Triclinic AlGa2Se3 from first principles

AlGa2Se3 was modelled from GaSe (R-3m) by replacing 33.3% of the Ga by Al in an ordered pattern.

Our DFT code relaxed the cell in r2SCAN+D3(BJ), with our DFT code's soft PAW datasets, plane waves to 500 eV, Gaussian smearing of 0.02 eV. A copy was also relaxed with the hybrid HSE06+D3(BJ) (our DFT code) and rVV10 (our DFT code).

Computing times, on virtual CPUs of a shared AMD EPYC server
Method | k-points | One run
r2SCAN+D3(BJ) (our DFT code) | 5×5×3 | 1.8 min on 1 CPU
rVV10 (our DFT code) | 5×5×3 | 1.8 min on 1 CPU
r2SCAN+D3(BJ) (VASP, second run) | 5×5×3 | not given
HSE06+D3(BJ) (our DFT code) | 3×3×2 | 59 s on 2 CPUs
One run is the wall time to compute the 12-atom cell from scratch, at fixed geometry with those k-points, plus any analysis of its bands, orbitals and charges, which differs between methods. Semilocal runs correct the energies, forces and stresses of HSE06+D3(BJ) (our DFT code) for a coarse k-mesh, and a single run's time leaves them out.

HSE06+D3(BJ) (our DFT code): In tests on layered crystals, this functional made a layer's own lattice about 1% too small, and put the layers about 3% too close. The HSE06+D3(BJ) k-mesh is coarse, which can put its gap about 0.05 eV off.

Property | r2SCAN+D3(BJ) | HSE06+D3(BJ) | rVV10
Band gap (eV) | 1.67 | 1.79 | 0.61
Formation energy (eV/atom) | −0.736 | −0.713 | −0.624
Volume per atom (Å³) | 24.73 | 23.73 | 25.80
Bulk modulus (GPa) | 31 | 37 | 31
Harmonic-mean electron mass (m_e) | n/a | n/a | 0.105
Harmonic-mean hole mass (m_e) | 0.37 | 0.32 | 0.19

In r2SCAN+D3(BJ) the gap is nearly direct in this ordered cell; the valence edge is mainly Se p; the conduction edge is mainly Ga p and Se p.

At 0 K, rVV10 finds no imaginary vibration at the zone centre. Its r2SCAN+D3(BJ) energy of mixing from GaSe and AlSe in the R-3m structure is −14 meV/atom.

The crystal is triclinic (P-1). Its primitive cell in POSCAR format:
AlGa2Se3
1.0
-0.0001 6.5193 -0.0001
-5.6462 3.2598 0
-1.882 1.0865 8.0629
Al Ga Se
2 4 6
Direct
0.3335 0.2772 0.1682
0.9999 0.0561 0.8318
0.6665 0.6166 0.1506
0 0.9535 0.1392
0.3333 0.3798 0.8608
0.6668 0.7167 0.8494
0.3359 0.0998 0.7059
0.6622 0.434 0.7059
0.0019 0.7603 0.7059
0.3315 0.573 0.2941
0.6711 0.8994 0.2941
0.9974 0.2335 0.2941